Relaxed structures: TiPI

In TiPI, one P atom in 9 was replaced by Si, S or Se. All runs used one cell of 27 atoms, in which the atoms and the lattice relaxed.

Si substituting for P in TiPI (P3m1), 1 in 9, spin-polarized, relaxed in PBE+D3(BJ) (GPAW):
{"group": "R3m", "cell": {"a": 10.862, "c": 17.919}, "sites": [["I", "9b", 0.2216, 0.1108, 0.5717], ["I", "9b", 0.2217, 0.1109, 0.9048], ["I", "9b", 0.2221, 0.4442, 0.9052], ["P", "3a", 0, 0, 0.0799], ["P", "3a", 0, 0, 0.4139], ["P", "18c", 0.002, 0.3344, 0.4138], ["Si", "3a", 0, 0, 0.7573], ["Ti", "9b", 0.11, 0.555, 0.681], ["Ti", "9b", 0.1109, 0.5554, 0.3451], ["Ti", "9b", 0.1109, 0.2218, 0.3475]]}

S substituting for P in TiPI (P3m1), 1 in 9, spin-polarized, relaxed in PBE+D3(BJ) (GPAW):
{"group": "R3m", "cell": {"a": 10.952, "c": 17.92}, "sites": [["I", "9b", 0.2218, 0.1109, 0.9059], ["I", "9b", 0.222, 0.4439, 0.2399], ["I", "9b", 0.2221, 0.1111, 0.2396], ["P", "3a", 0, 0, 0.0795], ["P", "3a", 0, 0, 0.4132], ["P", "18c", 0.0009, 0.3335, 0.0804], ["S", "3a", 0, 0, 0.739], ["Ti", "9b", 0.1024, 0.5512, 0.3478], ["Ti", "9b", 0.1109, 0.2217, 0.0142], ["Ti", "9b", 0.111, 0.222, 0.348]]}

Se substituting for P in TiPI (P3m1), 1 in 9, spin-polarized, relaxed in PBE+D3(BJ) (GPAW):
{"group": "R3m", "cell": {"a": 10.964, "c": 17.997}, "sites": [["I", "9b", 0.2214, 0.1107, 0.9053], ["I", "9b", 0.222, 0.111, 0.2395], ["I", "9b", 0.2222, 0.1111, 0.5741], ["P", "3a", 0, 0, 0.0795], ["P", "3a", 0, 0, 0.413], ["P", "18c", 0.0021, 0.3338, 0.0799], ["Se", "3a", 0, 0, 0.7472], ["Ti", "9b", 0.0968, 0.5484, 0.3468], ["Ti", "9b", 0.1103, 0.2206, 0.0136], ["Ti", "9b", 0.1106, 0.2212, 0.3477]]}
